Relaxed structures: Fe6CoGe

One point defect at a time was put into Fe6CoGe: Fe vacancy (site 1 of 3); Ge-on-Co antisite; Fe-on-Ge antisite. The perfect cell has 32 atoms. Its lattice was held, and the atoms relaxed.

Fe6CoGe (P4/mmm), spin-polarized, relaxed in PBEsol:
{"group": "P4/mmm", "cell": {"a": 3.964, "c": 5.677}, "sites": [["Co", "1b", 0, 0, 0.5], ["Fe", "1a", 0, 0, 0], ["Fe", "1d", 0.5, 0.5, 0.5], ["Fe", "4i", 0, 0.5, 0.2563], ["Ge", "1c", 0.5, 0.5, 0]]}

A neutral Fe vacancy (site 1 of 3) in Fe6CoGe (P4/mmm), 32-atom cell, spin-polarized, relaxed in PBEsol:
{"group": "I4/mmm", "cell": {"a": 7.927, "c": 11.354}, "sites": [["Co", "4d", 0, 0.5, 0.25], ["Co", "4e", 0, 0, 0.252], ["Fe", "2b", 0, 0, 0.5], ["Fe", "4c", 0, 0.5, 0], ["Fe", "8f", 0.25, 0.25, 0.25], ["Fe", "16n", 0, 0.2426, 0.1255], ["Fe", "16n", 0, 0.2512, 0.3711], ["Ge", "8h", 0.248, 0.248, 0.5]]}

A neutral Fe vacancy (site 1 of 3) in Fe6CoGe (P4/mmm), 32-atom cell, spin-polarized, relaxed in r2SCAN:
{"group": "I4/mmm", "cell": {"a": 8.121, "c": 11.521}, "sites": [["Co", "4d", 0, 0.5, 0.25], ["Co", "4e", 0, 0, 0.2521], ["Fe", "2b", 0, 0, 0.5], ["Fe", "4c", 0, 0.5, 0], ["Fe", "8f", 0.25, 0.25, 0.25], ["Fe", "16n", 0, 0.2409, 0.1272], ["Fe", "16n", 0, 0.2521, 0.3693], ["Ge", "8h", 0.2479, 0.2479, 0.5]]}

A neutral Ge-on-Co antisite in Fe6CoGe (P4/mmm), 32-atom cell, spin-polarized, relaxed in PBEsol:
{"group": "I4/mmm", "cell": {"a": 7.927, "c": 11.354}, "sites": [["Co", "2b", 0, 0, 0.5], ["Co", "4c", 0, 0.5, 0], ["Fe", "4d", 0, 0.5, 0.25], ["Fe", "4e", 0, 0, 0.2506], ["Fe", "8h", 0.2497, 0.2497, 0], ["Fe", "16n", 0, 0.2493, 0.3785], ["Fe", "16n", 0, 0.253, 0.1245], ["Ge", "2a", 0, 0, 0], ["Ge", "8f", 0.25, 0.25, 0.25]]}

A neutral Ge-on-Co antisite in Fe6CoGe (P4/mmm), 32-atom cell, spin-polarized, relaxed in r2SCAN:
{"group": "I4/mmm", "cell": {"a": 8.121, "c": 11.521}, "sites": [["Co", "2b", 0, 0, 0.5], ["Co", "4c", 0, 0.5, 0], ["Fe", "4d", 0, 0.5, 0.25], ["Fe", "4e", 0, 0, 0.2482], ["Fe", "8h", 0.2479, 0.2479, 0], ["Fe", "16n", 0, 0.2497, 0.3804], ["Fe", "16n", 0, 0.2561, 0.1226], ["Ge", "2a", 0, 0, 0], ["Ge", "8f", 0.25, 0.25, 0.25]]}

A neutral Fe-on-Ge antisite in Fe6CoGe (P4/mmm), 32-atom cell, spin-polarized, relaxed in PBEsol:
{"group": "I4/mmm", "cell": {"a": 7.927, "c": 11.354}, "sites": [["Co", "8f", 0.25, 0.25, 0.25], ["Fe", "2a", 0, 0, 0], ["Fe", "4d", 0, 0.5, 0.25], ["Fe", "4e", 0, 0, 0.2502], ["Fe", "8h", 0.2495, 0.2495, 0.5], ["Fe", "16n", 0, 0.2464, 0.1265], ["Fe", "16n", 0, 0.2506, 0.3713], ["Ge", "2b", 0, 0, 0.5], ["Ge", "4c", 0, 0.5, 0]]}

A neutral Fe-on-Ge antisite in Fe6CoGe (P4/mmm), 32-atom cell, spin-polarized, relaxed in r2SCAN:
{"group": "I4/mmm", "cell": {"a": 8.121, "c": 11.521}, "sites": [["Co", "8f", 0.25, 0.25, 0.25], ["Fe", "2a", 0, 0, 0], ["Fe", "4d", 0, 0.5, 0.25], ["Fe", "4e", 0, 0, 0.2533], ["Fe", "8h", 0.2482, 0.2482, 0.5], ["Fe", "16n", 0, 0.2465, 0.1273], ["Fe", "16n", 0, 0.2506, 0.3703], ["Ge", "2b", 0, 0, 0.5], ["Ge", "4c", 0, 0.5, 0]]}
